Relaxed structures: La4Bi2AsTe

In La4Bi2AsTe, a fraction x of the La atoms was replaced by Y. Every composition used one cell of 16 atoms with 8 of these sites, and the atoms and the lattice relaxed.

La4Bi2AsTe (P2/m), relaxed in r2SCAN:
{"group": "P2/m", "cell": {"a": 7.949, "b": 4.592, "c": 7.981, "beta": 109.37}, "sites": [["As", "1e", 0.5, 0.5, 0], ["Bi", "1a", 0, 0, 0], ["Bi", "1f", 0, 0.5, 0.5], ["La", "2m", 0.2627, 0, 0.7646], ["La", "2n", 0.2556, 0.5, 0.2404], ["Te", "1g", 0.5, 0, 0.5]]}

La4Bi2AsTe (P2/m), relaxed in PBEsol:
{"group": "P2/m", "cell": {"a": 7.828, "b": 4.522, "c": 7.859, "beta": 109.38}, "sites": [["As", "1e", 0.5, 0.5, 0], ["Bi", "1a", 0, 0, 0], ["Bi", "1f", 0, 0.5, 0.5], ["La", "2m", 0.264, 0, 0.7646], ["La", "2n", 0.2572, 0.5, 0.2415], ["Te", "1g", 0.5, 0, 0.5]]}

La4Bi2AsTe (P2/m), relaxed in HSE06:
{"group": "P2/m", "cell": {"a": 7.913, "b": 4.572, "c": 7.945, "beta": 109.38}, "sites": [["As", "1e", 0.5, 0.5, 0], ["Bi", "1a", 0, 0, 0], ["Bi", "1f", 0, 0.5, 0.5], ["La", "2m", 0.2626, 0, 0.7644], ["La", "2n", 0.2555, 0.5, 0.2405], ["Te", "1g", 0.5, 0, 0.5]]}

La5Y3Bi4As2Te2 (Cm), relaxed in PBEsol:
{"group": "Cm", "cell": {"a": 15.392, "b": 8.871, "c": 8.901, "beta": 125.11}, "sites": [["As", "2a", 0.0001, 0, 0.0005], ["As", "2a", 0.0043, 0.5, 0.0047], ["Bi", "2a", 0.4953, 0.5, 0.4956], ["Bi", "2a", 0.4999, 0, 0.5004], ["Bi", "4b", 0.2503, 0.2537, 0.0046], ["La", "2a", 0.2566, 0, 0.7569], ["La", "4b", 0.0002, 0.2497, 0.7653], ["La", "4b", 0.0008, 0.25, 0.2364], ["Te", "4b", 0.2503, 0.2559, 0.495], ["Y", "2a", 0.2404, 0.5, 0.2385], ["Y", "2a", 0.2414, 0, 0.2382], ["Y", "2a", 0.2585, 0.5, 0.7625]]}

La5Y3Bi4As2Te2 (Cm), relaxed in HSE06:
{"group": "Cm", "cell": {"a": 15.551, "b": 8.968, "c": 8.996, "beta": 125.11}, "sites": [["As", "2a", 0.0002, 0, 0.0006], ["As", "2a", 0.0044, 0.5, 0.0048], ["Bi", "2a", 0, 0.5, 0.5004], ["Bi", "2a", 0.4951, 0.5, 0.4954], ["Bi", "4b", 0.2504, 0.2539, 0.0048], ["La", "2a", 0.2561, 0, 0.7578], ["La", "4b", 0.0003, 0.25, 0.2366], ["La", "4b", 0.0007, 0.2497, 0.7651], ["Te", "4b", 0.2503, 0.256, 0.4949], ["Y", "2a", 0.2407, 0.5, 0.2375], ["Y", "2a", 0.2421, 0, 0.237], ["Y", "2a", 0.2579, 0.5, 0.7637]]}

La3Y5Bi4As2Te2 (Cm), relaxed in PBEsol:
{"group": "Cm", "cell": {"a": 15.202, "b": 8.753, "c": 8.79, "beta": 125.16}, "sites": [["As", "4b", 0.2498, 0.2459, 0.9959], ["Bi", "2a", 0.4958, 0, 0.9941], ["Bi", "2a", 0.4998, 0.5, 0], ["Bi", "4b", 0.2498, 0.2448, 0.5048], ["La", "2a", 0.2493, 0.5, 0.7637], ["La", "2a", 0.2503, 0.5, 0.2379], ["La", "2a", 0.2503, 0, 0.2344], ["Te", "2a", 0.0054, 0, 0.504], ["Te", "2a", 0.4998, 0, 0.4998], ["Y", "2a", 0.2504, 0, 0.7689], ["Y", "4b", 0.0087, 0.2486, 0.7603], ["Y", "4b", 0.4911, 0.2487, 0.2377]]}

La3Y5Bi4As2Te2 (Cm), relaxed in HSE06:
{"group": "Cm", "cell": {"a": 15.354, "b": 8.847, "c": 8.881, "beta": 125.14}, "sites": [["As", "4b", 0.2498, 0.2458, 0.9958], ["Bi", "2a", 0.4957, 0, 0.9941], ["Bi", "2a", 0.4998, 0.5, 0], ["Bi", "4b", 0.2498, 0.2446, 0.5049], ["La", "2a", 0.2497, 0.5, 0.2382], ["La", "2a", 0.2497, 0.5, 0.7635], ["La", "2a", 0.2499, 0, 0.2344], ["Te", "2a", 0.0055, 0, 0.5044], ["Te", "2a", 0.4998, 0, 0.4997], ["Y", "2a", 0.251, 0, 0.7684], ["Y", "4b", 0.0081, 0.2488, 0.7613], ["Y", "4b", 0.4918, 0.2489, 0.2368]]}

LaY3Bi2AsTe (C2/m), relaxed in PBEsol:
{"group": "C2/m", "cell": {"a": 15.11, "b": 8.694, "c": 8.737, "beta": 125.18}, "sites": [["As", "4e", 0.25, 0.25, 0], ["Bi", "2a", 0, 0, 0], ["Bi", "2b", 0, 0.5, 0], ["Bi", "4f", 0.25, 0.25, 0.5], ["La", "4i", 0.2494, 0, 0.7648], ["Te", "2c", 0, 0, 0.5], ["Te", "2d", 0, 0.5, 0.5], ["Y", "4i", 0.2491, 0, 0.2331], ["Y", "8j", 0.009, 0.2502, 0.761]]}

LaY3Bi2AsTe (C2/m), relaxed in HSE06:
{"group": "C2/m", "cell": {"a": 15.255, "b": 8.79, "c": 8.825, "beta": 125.15}, "sites": [["As", "4e", 0.25, 0.25, 0], ["Bi", "2a", 0, 0, 0], ["Bi", "2b", 0, 0.5, 0], ["Bi", "4f", 0.25, 0.25, 0.5], ["La", "4i", 0.2499, 0, 0.7648], ["Te", "2c", 0, 0, 0.5], ["Te", "2d", 0, 0.5, 0.5], ["Y", "4i", 0.2484, 0, 0.2338], ["Y", "8j", 0.0084, 0.2502, 0.7619]]}

Y4Bi2AsTe (P2/m), relaxed in r2SCAN:
{"group": "P2/m", "cell": {"a": 7.536, "b": 4.346, "c": 7.555, "beta": 109.34}, "sites": [["As", "1e", 0.5, 0.5, 0], ["Bi", "1a", 0, 0, 0], ["Bi", "1f", 0, 0.5, 0.5], ["Te", "1g", 0.5, 0, 0.5], ["Y", "2m", 0.2646, 0, 0.767], ["Y", "2n", 0.2564, 0.5, 0.2383]]}

Y4Bi2AsTe (P2/m), relaxed in PBEsol:
{"group": "P2/m", "cell": {"a": 7.449, "b": 4.283, "c": 7.449, "beta": 109.28}, "sites": [["As", "1f", 0, 0.5, 0.5], ["Bi", "1a", 0, 0, 0], ["Bi", "1e", 0.5, 0.5, 0], ["Te", "1g", 0.5, 0, 0.5], ["Y", "2m", 0.2325, 0, 0.7334], ["Y", "2n", 0.2393, 0.5, 0.2585]]}

Y4Bi2AsTe (P2/m), relaxed in HSE06:
{"group": "P2/m", "cell": {"a": 7.513, "b": 4.332, "c": 7.53, "beta": 109.34}, "sites": [["As", "1e", 0.5, 0.5, 0], ["Bi", "1a", 0, 0, 0], ["Bi", "1f", 0, 0.5, 0.5], ["Te", "1g", 0.5, 0, 0.5], ["Y", "2m", 0.2644, 0, 0.7667], ["Y", "2n", 0.2563, 0.5, 0.2386]]}
